Relaxed structures: AgAlS2

Hydrostatic pressure was applied to AgAlS2. The atoms and the lattice relaxed at each pressure.

AgAlS2 (Pna21), relaxed in LDA (VASP):
{"group": "Pna2_1", "cell": {"a": 6.529, "b": 7.776, "c": 6.36}, "sites": [["Ag", "4a", 0.0912, 0.1263, 0.0113], ["Al", "4a", 0.0723, 0.6259, 0.0011], ["S", "4a", 0.0605, 0.6113, 0.3553], ["S", "4a", 0.0976, 0.1372, 0.3971]]}

AgAlS2 (Pna21), at 2 GPa, relaxed in r2SCAN (our DFT code):
{"group": "Pna2_1", "cell": {"a": 6.52, "b": 7.934, "c": 6.414}, "sites": [["Ag", "4a", 0.0853, 0.1279, 0.0112], ["Al", "4a", 0.0713, 0.6255, 0.0012], ["S", "4a", 0.0568, 0.6057, 0.3508], ["S", "4a", 0.0985, 0.142, 0.4016]]}

AgAlS2 (Pna21), at 2 GPa, relaxed in PBEsol (our DFT code):
{"group": "Pna2_1", "cell": {"a": 6.508, "b": 7.794, "c": 6.372}, "sites": [["Ag", "4a", 0.0914, 0.1273, 0.0125], ["Al", "4a", 0.0721, 0.6259, 0.0006], ["S", "4a", 0.0592, 0.6106, 0.3536], ["S", "4a", 0.0968, 0.1372, 0.3981]]}

AgAlS2 (Pna21), at 2 GPa, relaxed in r2SCAN+D4 (our DFT code):
{"group": "Pna2_1", "cell": {"a": 6.487, "b": 7.901, "c": 6.398}, "sites": [["Ag", "4a", 0.0855, 0.129, 0.012], ["Al", "4a", 0.0718, 0.6256, 0.0009], ["S", "4a", 0.0571, 0.6058, 0.3504], ["S", "4a", 0.0972, 0.1411, 0.4015]]}

AgAlS2 (Pna21), at 4 GPa, relaxed in r2SCAN (our DFT code):
{"group": "Pna2_1", "cell": {"a": 6.438, "b": 7.875, "c": 6.384}, "sites": [["Ag", "4a", 0.0858, 0.1321, 0.0137], ["Al", "4a", 0.0732, 0.6258, 0.0002], ["S", "4a", 0.0573, 0.605, 0.3492], ["S", "4a", 0.0941, 0.1394, 0.4017]]}

AgAlS2 (Pna21), at 4 GPa, relaxed in PBEsol (our DFT code):
{"group": "Pna2_1", "cell": {"a": 6.439, "b": 7.732, "c": 6.342}, "sites": [["Ag", "4a", 0.0923, 0.13, 0.0147], ["Al", "4a", 0.0732, 0.626, 0.9997], ["S", "4a", 0.0593, 0.6104, 0.3521], ["S", "4a", 0.0941, 0.1352, 0.3982]]}

AgAlS2 (Pna21), at 4 GPa, relaxed in r2SCAN+D4 (our DFT code):
{"group": "Pna2_1", "cell": {"a": 6.402, "b": 7.843, "c": 6.373}, "sites": [["Ag", "4a", 0.0865, 0.1345, 0.0152], ["Al", "4a", 0.074, 0.626, 0.9995], ["S", "4a", 0.0577, 0.6045, 0.3482], ["S", "4a", 0.092, 0.1379, 0.4019]]}

AgAlS2 (Pna21), at 6 GPa, relaxed in r2SCAN (our DFT code) (doubtful: two programs disagree under PBEsol):
{"group": "Pna2_1", "cell": {"a": 6.339, "b": 7.829, "c": 6.366}, "sites": [["Ag", "4a", 0.0876, 0.1408, 0.0181], ["Al", "4a", 0.0766, 0.6267, 0.998], ["S", "4a", 0.0579, 0.6023, 0.3457], ["S", "4a", 0.0862, 0.135, 0.4029]]}

AgAlS2 (Pna21), at 6 GPa, relaxed in PBEsol (our DFT code) (doubtful: two programs disagree under PBEsol):
{"group": "Pna2_1", "cell": {"a": 6.352, "b": 7.682, "c": 6.325}, "sites": [["Ag", "4a", 0.0933, 0.1386, 0.0191], ["Al", "4a", 0.0759, 0.6271, 0.9974], ["S", "4a", 0.0605, 0.6076, 0.3486], ["S", "4a", 0.0877, 0.1307, 0.3996]]}

AgAlS2 (Pna21), at 6 GPa, relaxed in LDA (VASP):
{"group": "Pna2_1", "cell": {"a": 6.331, "b": 7.607, "c": 6.277}, "sites": [["Ag", "4a", 0.0934, 0.1352, 0.0177], ["Al", "4a", 0.0755, 0.6267, 0.9984], ["S", "4a", 0.061, 0.6097, 0.3506], ["S", "4a", 0.0893, 0.1312, 0.398]]}

AgAlS2 (Pna21), at 6 GPa, relaxed in r2SCAN+D4 (our DFT code):
{"group": "Pna2_1", "cell": {"a": 6.282, "b": 7.813, "c": 6.358}, "sites": [["Ag", "4a", 0.0889, 0.1463, 0.0208], ["Al", "4a", 0.079, 0.6274, 0.9966], ["S", "4a", 0.058, 0.6005, 0.3435], ["S", "4a", 0.081, 0.1322, 0.4038]]}
